Relaxed structures: CdCr2S4

In CdCr2S4, one Cd atom in 4 was replaced by Al, Ga or Au. All runs used one cell of 28 atoms, in which the atoms and the lattice relaxed.

CdCr2S4 (I41/amd), spin-polarized, relaxed in PBE (VASP):
{"group": "I4_1/amd", "origin": 2, "cell": {"a": 7.295, "c": 10.312}, "sites": [["Cd", "4a", 0, 0.25, 0.875], ["Cr", "8d", 0, 0, 0.5], ["S", "16h", 0, 0.0324, 0.2662]]}

Al substituting for Cd in CdCr2S4 (I41/amd), 1 in 4, spin-polarized, relaxed in PBE (VASP):
{"group": "P-4m2", "cell": {"a": 7.241, "c": 10.236}, "sites": [["Al", "1a", 0, 0, 0], ["Cd", "1c", 0.5, 0.5, 0.5], ["Cd", "2g", 0, 0.5, 0.7485], ["Cr", "4j", 0, 0.2476, 0.3721], ["Cr", "4k", 0.2499, 0.5, 0.1201], ["S", "4j", 0, 0.2194, 0.6067], ["S", "4j", 0, 0.2642, 0.1287], ["S", "4k", 0.2167, 0.5, 0.354], ["S", "4k", 0.2845, 0.5, 0.8885]]}

Ga substituting for Cd in CdCr2S4 (I41/amd), 1 in 4, spin-polarized, relaxed in PBE (VASP):
{"group": "P-4m2", "cell": {"a": 7.246, "c": 10.253}, "sites": [["Cd", "1c", 0.5, 0.5, 0.5], ["Cd", "2g", 0, 0.5, 0.7486], ["Cr", "4j", 0, 0.2482, 0.3726], ["Cr", "4k", 0.2501, 0.5, 0.1212], ["Ga", "1a", 0, 0, 0], ["S", "4j", 0, 0.2189, 0.6071], ["S", "4j", 0, 0.2721, 0.1324], ["S", "4k", 0.2173, 0.5, 0.3551], ["S", "4k", 0.2837, 0.5, 0.8892]]}

Au substituting for Cd in CdCr2S4 (I41/amd), 1 in 4, spin-polarized, relaxed in PBE (VASP):
{"group": "P-4m2", "cell": {"a": 7.263, "c": 10.243}, "sites": [["Au", "1a", 0, 0, 0], ["Cd", "1c", 0.5, 0.5, 0.5], ["Cd", "2g", 0, 0.5, 0.7513], ["Cr", "4j", 0, 0.2486, 0.372], ["Cr", "4k", 0.246, 0.5, 0.1229], ["S", "4j", 0, 0.2181, 0.6088], ["S", "4j", 0, 0.279, 0.1367], ["S", "4k", 0.2172, 0.5, 0.3574], ["S", "4k", 0.2834, 0.5, 0.8903]]}
